Relaxed structures: KNaSeO4

In KNaSeO4, every K atom was replaced by Rb or Cs. Each began in the structure of KNaSeO4, and the atoms and the lattice relaxed within its symmetry.

KNaSeO4 (P-3m1), unstable to distortion according to a learned potential, relaxed in AM05 (SIESTA):
{"group": "P-3m1", "cell": {"a": 5.849, "c": 7.494}, "sites": [["K", "2d", "1/3", "2/3", 0.6542], ["Na", "1a", 0, 0, 0], ["Na", "1b", 0, 0, 0.5], ["O", "2d", "1/3", "2/3", 0.987], ["O", "6i", 0.1763, 0.3526, 0.2915], ["Se", "2d", "1/3", "2/3", 0.2091]]}

RbNaSeO4 (P-3m1), unstable to distortion according to a learned potential, relaxed in AM05 (SIESTA):
{"group": "P-3m1", "cell": {"a": 5.953, "c": 7.725}, "sites": [["Na", "1a", 0, 0, 0], ["Na", "1b", 0, 0, 0.5], ["O", "2d", "1/3", "2/3", 0.9975], ["O", "6i", 0.1782, 0.3565, 0.292], ["Rb", "2d", "1/3", "2/3", 0.6572], ["Se", "2d", "1/3", "2/3", 0.2131]]}

CsNaSeO4 (P-3m1), unstable to distortion according to a learned potential, relaxed in AM05 (SIESTA):
{"group": "P-3m1", "cell": {"a": 6.121, "c": 8.004}, "sites": [["Cs", "2d", "1/3", "2/3", 0.6607], ["Na", "1a", 0, 0, 0], ["Na", "1b", 0, 0, 0.5], ["O", "2d", "1/3", "2/3", 0.0081], ["O", "6i", 0.1816, 0.3633, 0.2917], ["Se", "2d", "1/3", "2/3", 0.2166]]}
